Relaxed structures: Gd2O3

In Gd2O3, one Gd atom in 16 (site 1 of 2) was replaced by Ru, Rh or In. All runs used one cell of 40 atoms, in which the atoms and the lattice relaxed.

Ru substituting for Gd (site 1 of 2) in Gd2O3 (Ia-3), 1 in 16, spin-polarized, relaxed in PBEsol:
{"group": "R-3", "cell": {"a": 15.032, "c": 9.241}, "sites": [["Gd", "9e", 0, 0.5, 0], ["Gd", "18f", 0.0129, 0.7762, 0.0193], ["Gd", "18f", 0.0721, 0.1749, 0.6489], ["O", "18f", 0.0016, 0.2703, 0.7447], ["O", "18f", 0.0064, 0.4814, 0.7517], ["O", "18f", 0.0675, 0.1643, 0.3944], ["O", "18f", 0.0677, 0.925, 0.8899], ["Ru", "3a", 0, 0, 0]]}

Rh substituting for Gd (site 1 of 2) in Gd2O3 (Ia-3), 1 in 16, spin-polarized, relaxed in PBEsol:
{"group": "R-3", "cell": {"a": 15.022, "c": 9.249}, "sites": [["Gd", "9d", 0, 0.5, 0.5], ["Gd", "18f", 0.013, 0.7766, 0.5195], ["Gd", "18f", 0.0722, 0.175, 0.1487], ["O", "18f", 0.0017, 0.2704, 0.2447], ["O", "18f", 0.0066, 0.4814, 0.2517], ["O", "18f", 0.0676, 0.9251, 0.3891], ["O", "18f", 0.0676, 0.1643, 0.8946], ["Rh", "3b", 0, 0, 0.5]]}

In substituting for Gd (site 1 of 2) in Gd2O3 (Ia-3), 1 in 16, spin-polarized, relaxed in PBEsol:
{"group": "R-3", "cell": {"a": 15.095, "c": 9.285}, "sites": [["Gd", "9d", 0, 0.5, 0.5], ["Gd", "18f", 0.0117, 0.7734, 0.5206], ["Gd", "18f", 0.0726, 0.1762, 0.1468], ["In", "3b", 0, 0, 0.5], ["O", "18f", 0.0006, 0.2704, 0.2425], ["O", "18f", 0.0065, 0.4823, 0.2529], ["O", "18f", 0.0674, 0.1639, 0.8934], ["O", "18f", 0.07, 0.9198, 0.3866]]}
